Relaxed structures: SrCo6S8

One point defect at a time was put into SrCo6S8: S vacancy (4-fold site); Co vacancy. The perfect cell has 30 atoms. Its lattice was held, and the atoms relaxed.

SrCo6S8 (R-3), relaxed in r2SCAN:
{"group": "R-3", "cell": {"a": 8.729, "c": 10.782}, "sites": [["Co", "18f", 0.0139, 0.1964, 0.3892], ["S", "6c", 0, 0, 0.2624], ["S", "18f", 0.0271, 0.3889, 0.2482], ["Sr", "3a", 0, 0, 0]]}

SrCo6S8 (R-3), relaxed in PBEsol:
{"group": "R-3", "cell": {"a": 8.557, "c": 10.721}, "sites": [["Co", "18f", 0.0167, 0.1997, 0.3869], ["S", "6c", 0, 0, 0.2591], ["S", "18f", 0.025, 0.3897, 0.2458], ["Sr", "3a", 0, 0, 0]]}

A neutral S vacancy (4-fold site) in SrCo6S8 (R-3), 30-atom cell, relaxed in r2SCAN:
29
Lattice="-4.3647 7.56 0 4.3647 7.56 0 0 -5.04 -7.1882" pbc="T T T"
Co -0.909 -1.414 -6.606
Co 1.682 -0.074 -6.633
S -0.051 4.969 -6.477
S 1.115 -2.323 -6.333
Co -0.645 1.231 -6.302
S 1.398 2.12 -6.289
S -2.587 0.229 -6.248
S -1.796 7.372 -4.557
S 2.92 5.468 -4.517
S -1.073 2.309 -4.442
S 0.033 10.124 -4.384
Co 0.756 -1.483 -4.237
Co 0.941 1.414 -4.159
Co 2.638 7.641 -4.136
Sr 0.036 5.045 -3.617
Co -0.936 8.779 -3.09
Co 1.637 9.973 -2.982
Co -0.716 11.569 -2.997
S 0.01 -0.016 -2.846
S -2.88 4.629 -2.688
S 1.862 2.696 -2.63
S 0.999 7.794 -2.635
S 2.556 9.854 -0.916
S -1.073 12.428 -0.939
S -0.033 5.068 -0.765
Co 0.799 8.596 -0.611
Co -1.658 10.306 -0.623
Co 0.908 11.452 -0.605
Sr 4.279 7.539 -0.021

A neutral S vacancy (4-fold site) in SrCo6S8 (R-3), 30-atom cell, relaxed in PBEsol:
29
Lattice="-4.2786 7.4107 0 4.2786 7.4107 0 0 -4.9405 -7.1476" pbc="T T T"
Co -0.915 -1.404 -6.599
Co 1.677 -0.09 -6.61
S -0.042 4.863 -6.406
S 1.089 -2.286 -6.273
Co -0.61 1.198 -6.254
S -2.541 0.23 -6.193
S 1.423 2.083 -6.228
S 2.833 5.362 -4.529
S -1.77 7.221 -4.542
S -1.051 2.272 -4.428
S 0.031 9.93 -4.402
Co 0.731 -1.48 -4.193
Co 0.945 1.39 -4.113
Co 2.548 7.506 -4.098
Sr 0.029 4.943 -3.586
Co -0.946 8.619 -3.09
Co 1.608 9.763 -2.984
Co -0.705 11.37 -3.016
S -0.016 -0.017 -2.816
S 1.804 2.669 -2.582
S -2.805 4.538 -2.647
S 0.938 7.619 -2.604
S -1.036 12.207 -0.964
S 2.505 9.636 -0.939
S -0.029 4.978 -0.78
Co 0.759 8.404 -0.602
Co -1.62 10.11 -0.604
Co 0.915 11.228 -0.579
Sr 4.261 7.407 -0.039

A neutral Co vacancy in SrCo6S8 (R-3), 30-atom cell, relaxed in r2SCAN:
29
Lattice="-4.3647 7.56 0 4.3647 7.56 0 0 -5.04 -7.1882" pbc="T T T"
Sr 4.324 2.486 -7.151
Co -0.926 -1.344 -6.589
Co 1.663 -0.074 -6.542
Co -0.754 1.461 -6.547
S -0.015 5.063 -6.47
S 1.093 -2.329 -6.282
S -2.554 0.194 -6.286
S 1.422 2.117 -6.249
S 3.016 5.448 -4.559
S -1.115 2.34 -4.485
S -1.789 7.338 -4.495
S -0.042 10.138 -4.336
Co 0.769 -1.518 -4.184
Co -1.671 0.071 -4.228
Co 0.857 1.351 -4.135
Sr 0.156 5.04 -3.604
Co -0.93 8.731 -2.988
Co 1.598 10.059 -2.973
S -0.04 -0.075 -2.834
S 1.789 2.631 -2.68
S -2.729 4.694 -2.663
S 1.104 7.822 -2.712
S -1.464 7.933 -0.905
S 2.55 9.88 -0.922
S -1.172 12.315 -0.902
S 0.022 5.063 -0.76
Co 0.736 8.612 -0.625
Co -1.681 10.125 -0.649
Co 0.873 11.516 -0.646

A neutral Co vacancy in SrCo6S8 (R-3), 30-atom cell, relaxed in PBEsol:
29
Lattice="-4.2786 7.4107 0 4.2786 7.4107 0 0 -4.9405 -7.1476" pbc="T T T"
Sr 4.233 2.423 -7.103
Co -0.951 -1.324 -6.58
Co 1.659 -0.126 -6.56
Co -0.72 1.468 -6.557
S -0.024 4.968 -6.396
S 1.039 -2.29 -6.209
S -2.517 0.226 -6.206
S 1.423 2.047 -6.196
S -1.065 2.289 -4.499
S 2.95 5.346 -4.538
S -1.74 7.183 -4.507
S -0.052 9.961 -4.32
Co -1.647 0.112 -4.151
Co 0.776 -1.493 -4.145
Co 0.903 1.324 -4.109
Sr 0.141 4.955 -3.591
Co -0.947 8.551 -2.989
Co 1.611 9.835 -3.006
S -0.013 -0.065 -2.776
S 1.051 7.649 -2.656
S 1.753 2.638 -2.628
S -2.67 4.584 -2.628
S -1.118 12.079 -0.964
S -1.471 7.79 -0.936
S 2.48 9.67 -0.938
S 0.01 4.945 -0.796
Co 0.69 8.402 -0.58
Co -1.69 9.95 -0.601
Co 0.897 11.287 -0.624
